Relaxed structures: Ga3B2P3Sb2

The amount of Al in Ga3B2P3Sb2 was varied, by putting it in place of one Ga atom (next to 3 P) in cells of 40 and 20 atoms. In each cell the atoms and the lattice relaxed.

Ga3B2P3Sb2 (R3m), relaxed in r2SCAN:
{"group": "R3m", "cell": {"a": 3.793, "c": 47.16}, "sites": [["B", "3a", 0, 0, 0.0014], ["B", "3a", 0, 0, 0.399], ["Ga", "3a", 0, 0, 0.194], ["Ga", "3a", 0, 0, 0.6089], ["Ga", "3a", 0, 0, 0.7941], ["P", "3a", 0, 0, 0.1449], ["P", "3a", 0, 0, 0.7443], ["P", "3a", 0, 0, 0.9596], ["Sb", "3a", 0, 0, 0.3508], ["Sb", "3a", 0, 0, 0.5532]]}

Ga3B2P3Sb2 (R3m), relaxed in PBEsol:
{"group": "R3m", "cell": {"a": 3.761, "c": 47.152}, "sites": [["B", "3a", 0, 0, 0.6009], ["B", "3a", 0, 0, 0.9983], ["Ga", "3a", 0, 0, 0.2066], ["Ga", "3a", 0, 0, 0.3907], ["Ga", "3a", 0, 0, 0.8065], ["P", "3a", 0, 0, 0.0399], ["P", "3a", 0, 0, 0.2563], ["P", "3a", 0, 0, 0.8555], ["Sb", "3a", 0, 0, 0.4462], ["Sb", "3a", 0, 0, 0.6491]]}

Ga3B2P3Sb2 (R3m), relaxed in r2SCAN+SOC:
{"group": "R3m", "cell": {"a": 3.792, "c": 47.162}, "sites": [["B", "3a", 0, 0, 0.0014], ["B", "3a", 0, 0, 0.399], ["Ga", "3a", 0, 0, 0.1939], ["Ga", "3a", 0, 0, 0.6089], ["Ga", "3a", 0, 0, 0.7941], ["P", "3a", 0, 0, 0.1448], ["P", "3a", 0, 0, 0.7442], ["P", "3a", 0, 0, 0.9596], ["Sb", "3a", 0, 0, 0.3508], ["Sb", "3a", 0, 0, 0.5532]]}

Al substituting for Ga (next to 3 P) in Ga3B2P3Sb2 (R3m), 8.33% Al, relaxed in r2SCAN:
{"group": "R3m", "cell": {"a": 7.587, "c": 47.208}, "sites": [["Al", "3a", 0, 0, 0.3912], ["B", "3a", 0, 0, 0.6009], ["B", "3a", 0, 0, 0.9986], ["B", "9b", 0.1669, 0.3338, 0.9343], ["B", "9b", 0.167, 0.334, 0.3319], ["Ga", "3a", 0, 0, 0.2059], ["Ga", "3a", 0, 0, 0.806], ["Ga", "9b", 0.0001, 0.5001, 0.3912], ["Ga", "9b", 0.0003, 0.5002, 0.8061], ["Ga", "9b", 0.1667, 0.3334, 0.5392], ["P", "3a", 0, 0, 0.0404], ["P", "3a", 0, 0, 0.2557], ["P", "3a", 0, 0, 0.8551], ["P", "9b", 0.0001, 0.5001, 0.8552], ["P", "9b", 0.0003, 0.5002, 0.2557], ["P", "9b", 0.1667, 0.3334, 0.3737], ["Sb", "3a", 0, 0, 0.447], ["Sb", "3a", 0, 0, 0.649], ["Sb", "9b", 0, 0.5, 0.6492], ["Sb", "9b", 0.1668, 0.3335, 0.7802]]}

Al substituting for Ga (next to 3 P) in Ga3B2P3Sb2 (R3m), 8.33% Al, relaxed in PBEsol:
{"group": "R3m", "cell": {"a": 7.522, "c": 47.236}, "sites": [["Al", "3a", 0, 0, 0.391], ["B", "3a", 0, 0, 0.6008], ["B", "3a", 0, 0, 0.9983], ["B", "9b", 0.1667, 0.3334, 0.9343], ["B", "9b", 0.167, 0.334, 0.3315], ["Ga", "3a", 0, 0, 0.2067], ["Ga", "3a", 0, 0, 0.8065], ["Ga", "9b", 0.0002, 0.5001, 0.3906], ["Ga", "9b", 0.0009, 0.5004, 0.8067], ["Ga", "9b", 0.1668, 0.3335, 0.5399], ["P", "3a", 0, 0, 0.0398], ["P", "3a", 0, 0, 0.2563], ["P", "3a", 0, 0, 0.8554], ["P", "9b", 0.0001, 0.5, 0.0397], ["P", "9b", 0.0001, 0.5, 0.2562], ["P", "9b", 0.0003, 0.5002, 0.8556], ["Sb", "3a", 0, 0, 0.4467], ["Sb", "3a", 0, 0, 0.6488], ["Sb", "9b", 0.0001, 0.5, 0.649], ["Sb", "9b", 0.1667, 0.3335, 0.7796]]}

Al substituting for Ga (next to 3 P) in Ga3B2P3Sb2 (R3m), 8.33% Al, relaxed in r2SCAN+SOC:
{"group": "R3m", "cell": {"a": 7.585, "c": 47.217}, "sites": [["Al", "3a", 0, 0, 0.6088], ["B", "3a", 0, 0, 0.0014], ["B", "3a", 0, 0, 0.3991], ["B", "9b", 0.0006, 0.5003, 0.399], ["B", "9b", 0.0007, 0.5003, 0.0015], ["Ga", "3a", 0, 0, 0.1939], ["Ga", "3a", 0, 0, 0.794], ["Ga", "9b", 0.0001, 0.5, 0.7941], ["Ga", "9b", 0.1667, 0.3335, 0.9422], ["Ga", "9b", 0.1668, 0.3335, 0.5272], ["P", "3a", 0, 0, 0.1449], ["P", "3a", 0, 0, 0.7442], ["P", "3a", 0, 0, 0.9597], ["P", "9b", 0.0001, 0.5, 0.9597], ["P", "9b", 0.1667, 0.3335, 0.4781], ["P", "9b", 0.1669, 0.3338, 0.0776], ["Sb", "3a", 0, 0, 0.351], ["Sb", "3a", 0, 0, 0.553], ["Sb", "9b", 0.0002, 0.5001, 0.5532], ["Sb", "9b", 0.1667, 0.3333, 0.6841]]}

Al substituting for Ga (next to 3 P) in Ga3B2P3Sb2 (R3m), 16.7% Al, relaxed in r2SCAN:
20
Lattice="-3.7934 0 0 1.8967 3.2852 0 1.8967 1.0951 -31.5091" pbc="T T T"
B -1.897 1.095 -31.42
Sb 1.897 3.285 -30.663
B 1.897 3.285 -28.388
P 0 2.19 -27.822
Ga 0 2.19 -25.47
P -1.897 1.095 -24.649
Ga -1.897 1.095 -22.333
Sb 1.897 3.285 -21.112
Ga 1.897 3.285 -18.488
P 0 2.19 -17.666
B 0 2.19 -15.697
Sb -1.897 1.095 -14.939
B -1.897 1.095 -12.664
P 1.897 3.285 -12.101
Ga 1.897 3.285 -9.749
P 0 2.19 -8.929
Ga 0 2.19 -6.613
Sb -1.897 1.095 -5.386
Al -1.897 1.095 -2.737
P 1.897 3.285 -1.898

Al substituting for Ga (next to 3 P) in Ga3B2P3Sb2 (R3m), 16.7% Al, relaxed in PBEsol:
20
Lattice="-3.7595 0 0 1.8797 3.2558 0 1.8797 1.0853 -31.5392" pbc="T T T"
B -1.88 1.085 -31.43
Sb 1.88 3.256 -30.68
B 1.88 3.256 -28.411
P 0 2.171 -27.869
Ga 0 2.171 -25.524
P -1.88 1.085 -24.685
Ga -1.88 1.085 -22.378
Sb 1.88 3.256 -21.105
Ga 1.88 3.256 -18.485
P 0 2.171 -17.659
B 0 2.171 -15.7
Sb -1.88 1.085 -14.948
B -1.88 1.085 -12.679
P 1.88 3.256 -12.14
Ga 1.88 3.256 -9.794
P 0 2.171 -8.958
Ga 0 2.171 -6.649
Sb -1.88 1.085 -5.367
Al -1.88 1.085 -2.72
P 1.88 3.256 -1.866

Al substituting for Ga (next to 3 P) in Ga3B2P3Sb2 (R3m), 16.7% Al, relaxed in r2SCAN+SOC:
20
Lattice="-3.7925 0 0 1.8963 3.2844 0 1.8963 1.0948 -31.5121" pbc="T T T"
B -1.896 1.095 -31.423
Sb 1.896 3.284 -30.665
B 1.896 3.284 -28.39
P 0 2.19 -27.825
Ga 0 2.19 -25.474
P -1.896 1.095 -24.652
Ga -1.896 1.095 -22.336
Sb 1.896 3.284 -21.113
Ga 1.896 3.284 -18.488
P 0 2.19 -17.667
B 0 2.19 -15.698
Sb -1.896 1.095 -14.941
B -1.896 1.095 -12.665
P 1.896 3.284 -12.103
Ga 1.896 3.284 -9.752
P 0 2.19 -8.931
Ga 0 2.19 -6.615
Sb -1.896 1.095 -5.385
Al -1.896 1.095 -2.736
P 1.896 3.284 -1.897
